Relaxed structures: C

The amount of S in C was varied, by putting it in place of one C atom (site 1 of 2) in cells of 52, 28 and 16 atoms. In each cell the atoms and the lattice relaxed.

S substituting for C (site 1 of 2) in C (R-3m), 1.92% S, relaxed in r2SCAN+rVV10 (our DFT code):
{"group": "R3", "cell": {"a": 8.888, "c": 21.155}, "sites": [["C", "3a", 0, 0, 0.2833], ["C", "3a", 0, 0, 0.4579], ["C", "3a", 0, 0, 0.7957], ["C", "9b", 0.0218, 0.4328, 0.2842], ["C", "9b", 0.0256, 0.4358, 0.4591], ["C", "9b", 0.0259, 0.436, 0.1253], ["C", "9b", 0.0268, 0.4368, 0.9527], ["C", "9b", 0.0507, 0.8716, 0.9461], ["C", "9b", 0.0511, 0.8716, 0.1242], ["C", "9b", 0.0515, 0.8719, 0.7942], ["C", "9b", 0.0563, 0.8606, 0.6218], ["C", "9b", 0.0986, 0.7437, 0.2848], ["C", "9b", 0.1023, 0.7434, 0.1246], ["C", "9b", 0.1027, 0.7435, 0.4592], ["C", "9b", 0.105, 0.7459, 0.9478], ["C", "9b", 0.1775, 0.05, 0.9462], ["C", "9b", 0.1788, 0.0496, 0.2832], ["C", "9b", 0.1794, 0.0511, 0.1243], ["C", "9b", 0.1796, 0.0515, 0.4578], ["S", "3a", 0, 0, 0.6567]]}

S substituting for C (site 1 of 2) in C (R-3m), 1.92% S, relaxed in rVV10 (our DFT code):
{"group": "R3", "cell": {"a": 8.944, "c": 21.271}, "sites": [["C", "3a", 0, 0, 0.2043], ["C", "3a", 0, 0, 0.5426], ["C", "3a", 0, 0, 0.7163], ["C", "9b", 0.0213, 0.5898, 0.0482], ["C", "9b", 0.0257, 0.5898, 0.2092], ["C", "9b", 0.0257, 0.5898, 0.8745], ["C", "9b", 0.0259, 0.5871, 0.3851], ["C", "9b", 0.0491, 0.1787, 0.7165], ["C", "9b", 0.0501, 0.1776, 0.0533], ["C", "9b", 0.0513, 0.1795, 0.5426], ["C", "9b", 0.0513, 0.1795, 0.8762], ["C", "9b", 0.0997, 0.3552, 0.0488], ["C", "9b", 0.1026, 0.3589, 0.8746], ["C", "9b", 0.1026, 0.359, 0.2085], ["C", "9b", 0.1034, 0.3598, 0.3804], ["C", "9b", 0.1791, 0.1282, 0.0534], ["C", "9b", 0.1795, 0.1282, 0.8763], ["C", "9b", 0.1797, 0.1283, 0.2059], ["C", "9b", 0.1935, 0.7228, 0.0446], ["S", "3a", 0, 0, 0.3427]]}

S substituting for C (site 1 of 2) in C (R-3m), 3.57% S, relaxed in r2SCAN+rVV10 (our DFT code):
{"group": "R3", "cell": {"a": 6.545, "c": 21.523}, "sites": [["C", "3a", 0, 0, 0.1134], ["C", "3a", 0, 0, 0.5942], ["C", "3a", 0, 0, 0.7782], ["C", "9b", 0.0451, 0.8084, 0.267], ["C", "9b", 0.0454, 0.8102, 0.5981], ["C", "9b", 0.0476, 0.8095, 0.4445], ["C", "9b", 0.0477, 0.8095, 0.7783], ["C", "9b", 0.1281, 0.4096, 0.6022], ["C", "9b", 0.142, 0.4336, 0.9339], ["C", "9b", 0.1427, 0.4285, 0.1114], ["C", "9b", 0.1428, 0.4285, 0.7792], ["S", "3a", 0, 0, 0.9707]]}

S substituting for C (site 1 of 2) in C (R-3m), 3.57% S, relaxed in rVV10 (our DFT code):
{"group": "R3", "cell": {"a": 6.586, "c": 21.625}, "sites": [["C", "3a", 0, 0, 0.3156], ["C", "3a", 0, 0, 0.651], ["C", "3a", 0, 0, 0.8339], ["C", "9b", 0.0418, 0.233, 0.1609], ["C", "9b", 0.0475, 0.2381, 0.9844], ["C", "9b", 0.0476, 0.2382, 0.3165], ["C", "9b", 0.0519, 0.2574, 0.4925], ["C", "9b", 0.1417, 0.7117, 0.8279], ["C", "9b", 0.1428, 0.7143, 0.6513], ["C", "9b", 0.1429, 0.7144, 0.3174], ["C", "9b", 0.1436, 0.7121, 0.4967], ["S", "3a", 0, 0, 0.4569]]}

S substituting for C (site 1 of 2) in C (R-3m), 6.25% S, relaxed in r2SCAN+rVV10 (our DFT code) (doubtful):
{"group": "R3m", "cell": {"a": 4.972, "c": 21.824}, "sites": [["C", "3a", 0, 0, 0.0784], ["C", "3a", 0, 0, 0.2544], ["C", "3a", 0, 0, 0.7444], ["C", "9b", 0, 0.5, 0.0781], ["C", "9b", 0.0187, 0.5094, 0.2608], ["C", "9b", 0.1667, 0.3334, 0.2598], ["C", "9b", 0.1667, 0.3334, 0.0783], ["S", "3a", 0, 0, 0.8916]]}

S substituting for C (site 1 of 2) in C (R-3m), 6.25% S, relaxed in rVV10 (our DFT code):
{"group": "R3m", "cell": {"a": 5.003, "c": 21.846}, "sites": [["C", "3a", 0, 0, 0.245], ["C", "3a", 0, 0, 0.579], ["C", "3a", 0, 0, 0.7545], ["C", "9b", 0.0001, 0.5, 0.5787], ["C", "9b", 0.019, 0.5095, 0.7601], ["C", "9b", 0.1667, 0.3334, 0.7593], ["C", "9b", 0.1667, 0.3334, 0.5789], ["S", "3a", 0, 0, 0.3905]]}

S substituting for C (site 1 of 2) in C (R-3m), 6.25% S, relaxed in LDA (CP2K):
{"group": "R3m", "cell": {"a": 4.949, "c": 21.396}, "sites": [["C", "3a", 0, 0, 0.2444], ["C", "3a", 0, 0, 0.4219], ["C", "3a", 0, 0, 0.7557], ["C", "9b", 0.0001, 0.5001, 0.7553], ["C", "9b", 0.1667, 0.3334, 0.7555], ["C", "9b", 0.1668, 0.3336, 0.9063], ["C", "9b", 0.1758, 0.3516, 0.5725], ["S", "3a", 0, 0, 0.6094]]}
